Relaxed structures: InGaS2

Sheets with different numbers of (0001) layers were taken from layered InGaS2, stacked as in the bulk. Each sheet stands free in vacuum, and its atoms and in-plane lattice relaxed.

InGaS2 (R3m), relaxed in PBE+D3(BJ) (VASP):
{"group": "R3m", "cell": {"a": 3.73, "c": 23.725}, "sites": [["Ga", "3a", 0, 0, 0.058], ["In", "3a", 0, 0, 0.9473], ["S", "3a", 0, 0, 0.2269], ["S", "3a", 0, 0, 0.7678]]}

A sheet of InGaS2 (R3m), 2 layers, relaxed in PBE+D3(BJ) (VASP):
8
Lattice="3.7292 0 0 -1.8646 3.2296 0 0 0 25.8326" pbc="T T F"
S 1.865 1.077 6.488
In 0 0 7.763
Ga 0 0 10.389
S 0 2.153 11.421
S 0 0 14.417
In 0 2.153 15.688
Ga 0 2.153 18.314
S 1.865 1.077 19.352

A sheet of InGaS2 (R3m), 4 layers, relaxed in PBE+D3(BJ) (VASP):
16
Lattice="3.7313 0 0 -1.8656 3.2314 0 0 0 41.6499" pbc="T T F"
S 1.866 1.077 6.5
In 0 0 7.774
Ga 0 0 10.399
S 0 2.154 11.43
S 0 0 14.417
In 0 2.154 15.685
Ga 0 2.154 18.308
S 1.866 1.077 19.338
S 0 2.154 22.316
In 1.866 1.077 23.584
Ga 1.866 1.077 26.208
S 0 0 27.238
S 1.866 1.077 30.228
In 0 0 31.497
Ga 0 0 34.122
S 0 2.154 35.158
